Relaxed structures: AlNbTe4

Shear strain was applied to AlNbTe4 between [010] and [001]. The strain is the decrease of the right angle between them, in hundredths of a radian. Indices refer to the conventional cell of the ordered crystal (I222). Only the atoms relaxed in the strained cells.

AlNbTe4 (I222), relaxed in rev-vdW-DF2 (VASP):
{"group": "I222", "cell": {"a": 5.911, "b": 6.113, "c": 11.537}, "sites": [["Al", "2d", 0, 0.5, 0], ["Nb", "2a", 0, 0, 0], ["Te", "8k", 0.2414, 0.254, 0.6327]]}

AlNbTe4 (I222), relaxed in optB88-vdW (CP2K):
{"group": "I222", "cell": {"a": 6.025, "b": 6.21, "c": 11.725}, "sites": [["Al", "2d", 0, 0.5, 0], ["Nb", "2a", 0, 0, 0], ["Te", "8k", 0.2467, 0.2521, 0.6303]]}

AlNbTe4 (I222), +2.25% shear strain between [010] and [001], relaxed in rev-vdW-DF2 (VASP):
{"group": "C2", "cell": {"a": 12.933, "b": 5.907, "c": 6.113, "beta": 116.91}, "sites": [["Al", "2b", 0, 0.999, 0.5], ["Nb", "2a", 0, 0.0015, 0], ["Te", "4c", 0.1325, 0.741, 0.8825], ["Te", "4c", 0.1329, 0.2588, 0.3748]]}

AlNbTe4 (I222), +2.25% shear strain between [010] and [001], relaxed in optB88-vdW (CP2K):
{"group": "C2", "cell": {"a": 13.145, "b": 6.025, "c": 6.21, "beta": 116.9}, "sites": [["Al", "2b", 0, 0.9988, 0.5], ["Nb", "2a", 0, 0.0015, 0], ["Te", "4c", 0.1301, 0.7466, 0.8783], ["Te", "4c", 0.1304, 0.2532, 0.3743]]}

AlNbTe4 (I222), +4.5% shear strain between [010] and [001], relaxed in rev-vdW-DF2 (VASP):
{"group": "C2", "cell": {"a": 12.812, "b": 5.907, "c": 6.114, "beta": 115.89}, "sites": [["Al", "2b", 0, 0.998, 0.5], ["Nb", "2a", 0, 0.0031, 0], ["Te", "4c", 0.1322, 0.7408, 0.8784], ["Te", "4c", 0.1331, 0.2587, 0.371]]}

AlNbTe4 (I222), +4.5% shear strain between [010] and [001], relaxed in optB88-vdW (CP2K):
{"group": "C2", "cell": {"a": 13.022, "b": 6.025, "c": 6.212, "beta": 115.88}, "sites": [["Al", "2b", 0, 0.9974, 0.5], ["Nb", "2a", 0, 0.0031, 0], ["Te", "4c", 0.1299, 0.7463, 0.8743], ["Te", "4c", 0.1303, 0.2535, 0.3704]]}

AlNbTe4 (I222), +6.75% shear strain between [010] and [001], relaxed in rev-vdW-DF2 (VASP):
{"group": "C2", "cell": {"a": 12.692, "b": 5.907, "c": 6.116, "beta": 114.87}, "sites": [["Al", "2b", 0, 0.9965, 0.5], ["Nb", "2a", 0, 0.0052, 0], ["Te", "4c", 0.1318, 0.7402, 0.8744], ["Te", "4c", 0.1331, 0.259, 0.3673]]}

AlNbTe4 (I222), +6.75% shear strain between [010] and [001], relaxed in optB88-vdW (CP2K):
{"group": "C2", "cell": {"a": 12.9, "b": 6.025, "c": 6.213, "beta": 114.86}, "sites": [["Al", "2b", 0, 0.9963, 0.5], ["Nb", "2a", 0, 0.0049, 0], ["Te", "4c", 0.1294, 0.7457, 0.8702], ["Te", "4c", 0.1303, 0.2538, 0.3666]]}
